Relaxed structures: MoN

In MoN, one N atom in 16 (site 2 of 2) was replaced by C, O or Cl. All runs used one cell of 32 atoms, in which the atoms and the lattice relaxed.

O substituting for N (site 2 of 2) in MoN (P63mc), 1 in 16, relaxed in PBE:
{"group": "P3m1", "cell": {"a": 5.74, "c": 11.376}, "sites": [["Mo", "1b", "1/3", "2/3", 0.2413], ["Mo", "1b", "1/3", "2/3", 0.4927], ["Mo", "1b", "1/3", "2/3", 0.7418], ["Mo", "1b", "1/3", "2/3", 0.9913], ["Mo", "3d", 0.3093, 0.1546, 0.7458], ["Mo", "3d", 0.3186, 0.1593, 0.2496], ["Mo", "3d", 0.3546, 0.1773, 0.4974], ["Mo", "3d", 0.3634, 0.1817, 0.994], ["N", "1a", 0, 0, 0.6109], ["N", "1c", "2/3", "1/3", 0.3597], ["N", "1c", "2/3", "1/3", 0.862], ["N", "3d", 0.0007, 0.5004, 0.6245], ["N", "3d", 0.1668, 0.3335, 0.874], ["N", "3d", 0.1671, 0.3341, 0.3753], ["N", "3d", 0.5005, 0.001, 0.1233], ["O", "1a", 0, 0, 0.1028]]}

Cl substituting for N (site 2 of 2) in MoN (P63mc), 1 in 16, relaxed in PBE:
{"group": "P3m1", "cell": {"a": 5.79, "c": 11.488}, "sites": [["Cl", "1a", 0, 0, 0.1204], ["Mo", "1b", "1/3", "2/3", 0.2465], ["Mo", "1b", "1/3", "2/3", 0.4969], ["Mo", "1b", "1/3", "2/3", 0.744], ["Mo", "1b", "1/3", "2/3", 0.9943], ["Mo", "3d", 0.3153, 0.1577, 0.7429], ["Mo", "3d", 0.3155, 0.1578, 0.498], ["Mo", "3d", 0.3681, 0.184, 0.2555], ["Mo", "3d", 0.3682, 0.1841, 0.9854], ["N", "1a", 0, 0, 0.6204], ["N", "1c", "2/3", "1/3", 0.384], ["N", "1c", "2/3", "1/3", 0.8568], ["N", "3d", 0.1688, 0.3377, 0.87], ["N", "3d", 0.1688, 0.3377, 0.3709], ["N", "3d", 0.5002, 0.0005, 0.6205], ["N", "3d", 0.5032, 0.0065, 0.1204]]}
